Orthorhombic TaNbBi2 from first principles

TaNbBi2 was built from TaNbP2 (Pmm2; itself made from NbP by substitution) by replacing P by Bi.

Method
We optimised the atoms and lattice with plane-wave r2SCAN in our DFT code, keeping the symmetry. For comparison we relaxed it with the hybrid HSE06 (our DFT code), PBEsol (our DFT code) and the machine-learned potential PET-MAD-S 1.6.

Computing times, on virtual CPUs of a shared AMD EPYC server
Method | k-points | One run
r2SCAN (our DFT code) | 11×11×3 | 2.7 min on 1 CPU
PBEsol (our DFT code) | 11×11×3 | 94 s on 1 CPU
r2SCAN-L (VASP) | 11×11×3 | not given
r2SCAN+SOC (our DFT code) | 11×11×3 | 2.5 min on 2 CPUs
HSE06 (our DFT code) | 10×10×3 | 76 s on 8 CPUs
PET-MAD-S 1.6 | n/a | under 1 s on 1 CPU
One run is the wall time to compute the 8-atom cell from scratch, at fixed geometry with those k-points, plus any analysis of its bands, orbitals and charges, which differs between methods.

Structure
The crystal is orthorhombic (Pmm2). Its primitive cell in POSCAR format:
TaNbBi2
1.0
0 0 3.818
3.8178 0 0
0 12.5791 0
Bi Nb Ta
4 2 2
Direct
0 0 0.0808
0.5 0 0.3309
0.5 0.5 0.5815
0 0.5 0.8315
0 0 0.5012
0.5 0 0.7526
0 0.5 0.2504
0.5 0.5 0.0017

Properties
Formation energy (eV/atom): r2SCAN gives 0.403, HSE06 gives 0.333, PBEsol gives 0.372, PET-MAD-S 1.6 gives 0.351
Volume per atom (Å³): r2SCAN gives 22.92, HSE06 gives 22.47, PBEsol gives 22.36, PET-MAD-S 1.6 gives 22.90
Bulk modulus (GPa): PBEsol gives 125, PET-MAD-S 1.6 gives 124
Shear modulus (GPa): PBEsol gives 50, PET-MAD-S 1.6 gives 65
Debye temperature from elasticity (K): PBEsol gives 234, PET-MAD-S 1.6 gives 267
Highest TO phonon at Γ (cm⁻¹): r2SCAN gives 207, HSE06 gives 217, PBEsol gives 215, PET-MAD-S 1.6 gives 229

It has no band gap in r2SCAN. It has none in HSE06 either.

Stability
At 0 K, r2SCAN finds no imaginary vibration at the zone centre. In r2SCAN it is unstable against its elements.